Mo2PdIr5 (Amm2)

Mo2PdIr5 was built from MoIr3 (P63/mmc) by replacing 16.7% of the Ir by Pd in an ordered pattern.

The DFT code relaxed the cell in r2SCAN, with the DFT code's soft PAW datasets, plane waves to 500 eV, Gaussian smearing of 0.1 eV. A copy was also relaxed with the hybrid HSE06 and PBEsol.

Computing times, on virtual CPUs of a shared AMD EPYC server
Method | k-points | One run
r2SCAN | 7×7×8 | 1.7 min on 1 CPU
PBEsol | 7×7×8 | 70 s on 1 CPU
HSE06 | 6×6×7 | 67 s on 6 CPUs
One run is the wall time to compute the 8-atom cell from scratch, at fixed geometry with those k-points, plus any analysis of its bands, orbitals and charges, which differs between methods.

HSE06 tends to make a metal's bands too wide and its moments too large, so a GGA is often nearer to measurement. The density of states is a broadened average over interpolated bands, and can be 20% or more from the value at the Fermi level itself.

data_Mo2PdIr5
_symmetry_space_group_name_H-M 'Amm2'
_symmetry_Int_Tables_number 38
_cell_length_a 4.392
_cell_length_b 5.524
_cell_length_c 9.529
_cell_angle_alpha 90
_cell_angle_beta 90
_cell_angle_gamma 90
loop_
_atom_site_label
_atom_site_fract_x
_atom_site_fract_y
_atom_site_fract_z
Mo1 0 0 0.6642
Mo2 0.5 0 0.3345
Pd1 0 0 0.1675
Ir1 0.5 0 0.8352
Ir2 0.5 0.2509 0.0845
Ir3 0 0.2533 0.4148

Property | Method and value
Formation energy (eV/atom) | r2SCAN gives −0.251, HSE06 gives −0.270, PBEsol gives −0.259
Volume per atom (Å³) | r2SCAN gives 14.45, HSE06 gives 14.22, PBEsol gives 14.26
Bulk modulus (GPa) | PBEsol gives 349
Density of states within 0.4 eV of E_F (states/eV per atom) | r2SCAN gives 0.71, HSE06 gives 0.53, PBEsol gives 0.74
Shear modulus (GPa) | PBEsol gives 173
Debye temperature from elasticity (K) | PBEsol gives 420

It has no band gap in r2SCAN, and the states at the Fermi level are mainly Ir d and Mo d. It has none in HSE06 either.

At 0 K, r2SCAN finds no imaginary vibration at the zone centre. Its r2SCAN energy of mixing from MoIr3 and MoPd3 in the P63/mmc structure is +44 meV/atom.